Computed properties of KLiS (P-6m2)

The starting structure is a calculated one from the Alexandria database (agm001265953).

How was it computed?
VASP relaxed the cell in r2SCAN, with PBE PAW potentials (Li_sv, S, K_sv), a 520 eV cutoff, Gaussian smearing of 0.02 eV. That geometry also served for G0W0@HSE06 (VASP). A copy was also relaxed with PBEsol (Quantum ESPRESSO).

Computing times, on virtual CPUs of a shared Intel Xeon server
Method | k-points | One run
r2SCAN (VASP) | 8×8×7 | not given
PBEsol (Quantum ESPRESSO) | 8×8×7 | not given
r2SCAN+D3(BJ) (GPAW) | 8×8×7 | 54 s on 2 CPUs
TASK (GPAW) | 8×8×7 | 38 s on 2 CPUs
HSE06 (VASP) | 5×5×4 | not given
DSH (VASP) | 5×5×4 | not given
G0W0@HSE06 (VASP) | 5×5×4 | not given
QSGW (VASP) | 3×3×3 | not given
RPA@r2SCAN (VASP) | n/a | not given
G0W0+BSE (VASP) | 9×9×7 | not given
One run is the wall time to compute the 3-atom cell from scratch, at fixed geometry with those k-points, plus any analysis of its bands, orbitals and charges, which differs between methods. One run of DSH (VASP) leaves out the run for its permittivity. The time of a method with +BSE in its name includes its semilocal bands and screening, but not the run whose gap it borrows. The RPA's time for a cell covers about twenty starts of its program, on the primitive cell and several k-meshes, which count as one run.

The G0W0@HSE06 gap is rough, as its basis and k-mesh aren't fully converged. The formation energy's elemental references include the S8 molecule.

Where are the atoms?
Hexagonal, P-6m2 (No. 187), with a = 4.145 Å, c = 4.621 Å
Li 1d (1/3, 2/3, 1/2)
S 1f (2/3, 1/3, 1/2)
K 1a (0, 0, 0)

What is known of its stability?
At 0 K, r2SCAN finds no imaginary vibration at the zone centre. The RPA's numerical error is about 5 meV per atom in a crystal with a clear gap and 15 in one without, or at times three times that, so it doesn't resolve smaller differences. In RPA@r2SCAN (VASP), at the r2SCAN geometry, this crystal's formation energy from the elements is −1.426 eV/atom.

What does the calculation predict?
Property | Method and value
Band gap (eV) | r2SCAN gives 3.09, G0W0@HSE06 gives 4.73, PBEsol gives 2.57
Formation energy (eV/atom) | r2SCAN gives −1.365, PBEsol gives −1.186
Volume per atom (Å³) | r2SCAN gives 22.91, PBEsol gives 22.29
Mean static permittivity | PBEsol gives 8.0
Bulk modulus (GPa) | PBEsol gives 29
Harmonic-mean electron mass (m_e) | r2SCAN gives 0.370, PBEsol gives 0.340

In r2SCAN the gap is indirect; the valence edge is mainly S p; the conduction edge is mainly S s and K s. QSGW tends to overestimate gaps. The self-consistent QSGW in the program VASP gives a band gap of 5.10 eV. Excitons were added by the Bethe-Salpeter equation (G0W0+BSE, in VASP), on r2SCAN bands moved rigidly to the gap of G0W0@HSE06. The equation's k-mesh and limited bands can put its refractive index 5% off, or 10% near the absorption edge. Too narrow a borrowed gap puts the excitons too low by as much, and an index too high. In G0W0+BSE, the mean refractive index at 589 nm is 1.95.

What has been measured?
A sample of this composition has been made, with a cell that fits P4/nmm (Sabrowsky et al., 1985).